Relaxed structures: In2NP

Films of In2NP with (11-20) faces were cut to different thicknesses. Each has the bulk's composition, and bare surfaces. Indices refer to the conventional cell of the ordered crystal (R3m). The in-plane lattice was held at the bulk's, and all atoms relaxed.

The (11-20) surface of In2NP (R3m), 3.8 Å film, relaxed in PBEsol (VASP):
8
Lattice="6.7534 0.0007 0 -2.1592 6.2507 0 0 0 14.9093" pbc="T T F"
P 5.497 0.882 6.001
N 0.963 4.045 6.872
In -0.843 3.067 7.143
In 1.344 6.071 7.077
In 2.423 2.946 7.832
In -1.923 6.193 7.766
N 2.042 0.92 8.038
P 4.418 4.007 8.909

The (11-20) surface of In2NP (R3m), 5.7 Å film, relaxed in PBEsol (VASP):
12
Lattice="6.7534 0.0007 0 -2.1592 6.2507 0 0 0 16.8187" pbc="T T F"
P 5.696 0.684 6.072
In -0.804 3.089 6.631
N 1.042 4.027 6.68
In 1.268 6.098 6.86
In 0.052 0.212 8.409
N 2.162 0.872 8.409
In 2.03 3.1 8.409
P 4.391 3.965 8.409
In 1.268 6.098 9.958
N 1.042 4.027 10.139
In -0.804 3.089 10.188
P 5.696 0.684 10.747

The (11-20) surface of In2NP (R3m), 7.6 Å film, relaxed in PBEsol (VASP):
16
Lattice="6.7534 0.0007 0 -2.1592 6.2507 0 0 0 18.728" pbc="T T F"
P 5.675 0.701 5.925
In -0.795 3.035 6.747
N 1.022 4.044 6.874
In 1.365 6.116 6.992
In 0.139 0.138 8.135
N 2.179 0.847 8.382
In 2.048 3.066 8.459
P 4.447 3.932 8.512
P 5.526 0.807 10.216
N 1.099 3.972 10.346
In 0.969 6.192 10.269
In -0.941 3.264 10.593
In 2.444 2.991 11.736
N 2.101 0.918 11.854
In -1.874 6.16 11.981
P 4.596 3.827 12.803
